Relaxed structures: Pd6CuIn5

One point defect at a time was put into Pd6CuIn5: Cu-on-In antisite (site 1 of 3); In vacancy (site 2 of 3); Cu-on-In antisite (site 3 of 3). The perfect cell has 24 atoms. Its lattice was held, and the atoms relaxed.

Pd6CuIn5 (C2/m), relaxed in r2SCAN:
{"group": "C2/m", "cell": {"a": 7.886, "b": 13.7, "c": 4.559, "beta": 125.32}, "sites": [["Cu", "2c", 0, 0, 0.5], ["In", "2b", 0, 0.5, 0], ["In", "4g", 0, 0.1622, 0], ["In", "4h", 0, 0.3323, 0.5], ["Pd", "4i", 0.2475, 0, 0.2484], ["Pd", "8j", 0.2467, 0.1634, 0.7469]]}

Pd6CuIn5 (C2/m), relaxed in PBEsol:
{"group": "C2/m", "cell": {"a": 7.834, "b": 13.617, "c": 4.53, "beta": 125.33}, "sites": [["Cu", "2c", 0, 0, 0.5], ["In", "2b", 0, 0.5, 0], ["In", "4g", 0, 0.1631, 0], ["In", "4h", 0, 0.3325, 0.5], ["Pd", "4i", 0.2461, 0, 0.2467], ["Pd", "8j", 0.2461, 0.1628, 0.7462]]}

A neutral Cu-on-In antisite (site 1 of 3) in Pd6CuIn5 (C2/m), 24-atom cell, relaxed in r2SCAN:
{"group": "C2/m", "cell": {"a": 7.886, "b": 13.7, "c": 7.886, "beta": 109.37}, "sites": [["Cu", "2c", 0, 0, 0.5], ["Cu", "4i", 0.2475, 0.5, 0.7538], ["In", "2b", 0, 0.5, 0], ["In", "4g", 0, 0.1611, 0], ["In", "4h", 0, 0.3378, 0.5], ["In", "8j", 0.2443, 0.1659, 0.7425], ["Pd", "4i", 0.1181, 0, 0.8658], ["Pd", "4i", 0.1324, 0.5, 0.3816], ["Pd", "8j", 0.1245, 0.3352, 0.8753], ["Pd", "8j", 0.1278, 0.1585, 0.372]]}

A neutral Cu-on-In antisite (site 1 of 3) in Pd6CuIn5 (C2/m), 24-atom cell, relaxed in PBEsol:
{"group": "C2/m", "cell": {"a": 7.834, "b": 13.617, "c": 7.834, "beta": 109.34}, "sites": [["Cu", "2c", 0, 0, 0.5], ["Cu", "4i", 0.2468, 0.5, 0.7547], ["In", "2b", 0, 0.5, 0], ["In", "4g", 0, 0.1614, 0], ["In", "4h", 0, 0.3368, 0.5], ["In", "8j", 0.2448, 0.1661, 0.7426], ["Pd", "4i", 0.1175, 0, 0.8652], ["Pd", "4i", 0.1324, 0.5, 0.3831], ["Pd", "8j", 0.1247, 0.3354, 0.8753], ["Pd", "8j", 0.1277, 0.1574, 0.3719]]}

A neutral In vacancy (site 2 of 3) in Pd6CuIn5 (C2/m), 24-atom cell, relaxed in r2SCAN:
23
Lattice="4.5586 6.4346 0 -4.5586 6.4346 0 -2.2793 -3.2173 6.85" pbc="T T T"
In -2.279 3.217 0.03
Pd -0.005 4.914 0.038
Cu 2.278 6.387 0.047
Cu -2.278 6.482 0.047
Pd 0.005 7.955 0.038
In 0 0 2.18
Pd -2.228 1.58 2.234
Pd 2.34 4.818 2.22
Pd -2.33 4.854 2.234
Pd -2.34 8.051 2.22
In -0.004 3.365 2.303
In 0.004 9.504 2.303
In -2.396 0.014 4.482
In -2.163 6.421 4.482
Pd 0.004 1.585 4.557
In -2.279 3.217 4.61
In 2.279 3.217 4.608
Pd -4.563 4.849 4.557
Pd 0.005 4.714 4.736
Pd -0.005 8.156 4.736
Pd -2.277 -1.588 6.821
In 0 0 6.817
Pd -2.282 8.023 6.821

A neutral In vacancy (site 2 of 3) in Pd6CuIn5 (C2/m), 24-atom cell, relaxed in PBEsol:
23
Lattice="4.53 6.3913 0 -4.53 6.3913 0 -2.265 -3.1956 6.8084" pbc="T T T"
In -2.265 3.196 0.03
Pd -0.01 4.893 0.044
Cu 2.266 6.338 0.042
Cu -2.266 6.444 0.042
Pd 0.01 7.89 0.044
In 0 0 2.175
Pd -2.226 1.555 2.211
Pd -2.304 4.836 2.211
Pd 2.318 4.789 2.205
Pd -2.318 7.993 2.205
In -0.006 3.334 2.287
In 0.006 9.449 2.287
In -2.382 0.014 4.46
Pd 0.003 1.575 4.53
Pd -4.533 4.817 4.53
In -2.148 6.377 4.46
In -2.265 3.196 4.572
In 2.265 3.196 4.575
Pd 0.004 4.677 4.711
Pd -0.004 8.105 4.711
Pd -2.266 -1.583 6.782
In 0 0 6.776
Pd -2.264 7.974 6.782

A neutral Cu-on-In antisite (site 3 of 3) in Pd6CuIn5 (C2/m), 24-atom cell, relaxed in r2SCAN:
24
Lattice="4.5586 6.4346 0 -4.5586 6.4346 0 -2.2793 -3.2173 6.85" pbc="T T T"
Pd 0.012 1.598 0.005
Pd -0.012 4.836 0.005
Cu 2.279 6.435 0.024
Pd -2.287 4.88 2.201
Pd -2.272 7.989 2.201
In -0.061 0.011 2.26
Pd -2.286 1.604 2.305
In 0 3.217 2.299
Pd 2.286 4.831 2.305
In 0.061 6.424 2.26
In 0 9.652 2.285
In -2.279 6.435 4.548
Cu -2.279 0 4.582
Pd -0.011 1.629 4.6
In -2.289 3.176 4.634
In 2.289 3.259 4.634
Pd -4.575 4.839 4.583
Pd 0.011 4.806 4.6
Pd 0.016 8.03 4.583
In -4.515 -0.025 6.818
In -0.043 0.025 6.818
Cu -4.559 3.217 6.805
Pd -2.288 4.802 6.847
Pd -2.27 8.067 6.847

A neutral Cu-on-In antisite (site 3 of 3) in Pd6CuIn5 (C2/m), 24-atom cell, relaxed in PBEsol:
24
Lattice="4.53 6.3913 0 -4.53 6.3913 0 -2.265 -3.1956 6.8084" pbc="T T T"
Pd 0.014 1.581 0
Pd -0.014 4.81 0
Cu 2.265 6.391 0.027
Pd -2.273 4.851 2.181
Pd -2.257 7.932 2.181
In -0.058 0.013 2.251
Pd -2.272 1.589 2.293
In 0 3.196 2.282
Pd 2.272 4.802 2.293
In 0.058 6.378 2.251
In 0 9.587 2.273
In -2.265 6.391 4.521
Cu -2.265 0 4.556
Pd -0.017 1.622 4.578
In -2.278 3.164 4.597
In 2.278 3.228 4.597
Pd -4.553 4.812 4.559
Pd 0.017 4.77 4.578
Pd 0.023 7.971 4.559
In -4.488 -0.029 6.78
In -0.042 0.029 6.78
Cu -4.53 3.196 6.759
Pd -2.276 4.766 6.806
Pd -2.254 8.017 6.806
